Relaxed structures: VAsBr

Sheets with different numbers of (0001) layers were taken from layered VAsBr, stacked as in the bulk. Each sheet stands free in vacuum, and its atoms and in-plane lattice relaxed.

A sheet of VAsBr (P3m1), 1 layer, spin-polarized, unstable to distortion according to a learned potential, relaxed in PBE+D3(BJ) (GPAW) (doubtful):
3
Lattice="3.4165 0 0 -1.7082 2.9588 0 0 0 16.2345" pbc="T T F"
As 1.708 0.986 6.545
V 0 0 8.01
Br 0 1.973 9.741

A sheet of VAsBr (P3m1), 2 layers, spin-polarized, relaxed in PBE+D3(BJ) (GPAW):
6
Lattice="3.3137 0 0 -1.6568 2.8697 0 0 0 22.278" pbc="T T F"
As 1.657 0.957 6.398
V 0 0 8.034
Br 0 1.913 9.698
As 1.657 0.957 12.572
V 0 0 14.162
Br 0 1.913 15.858
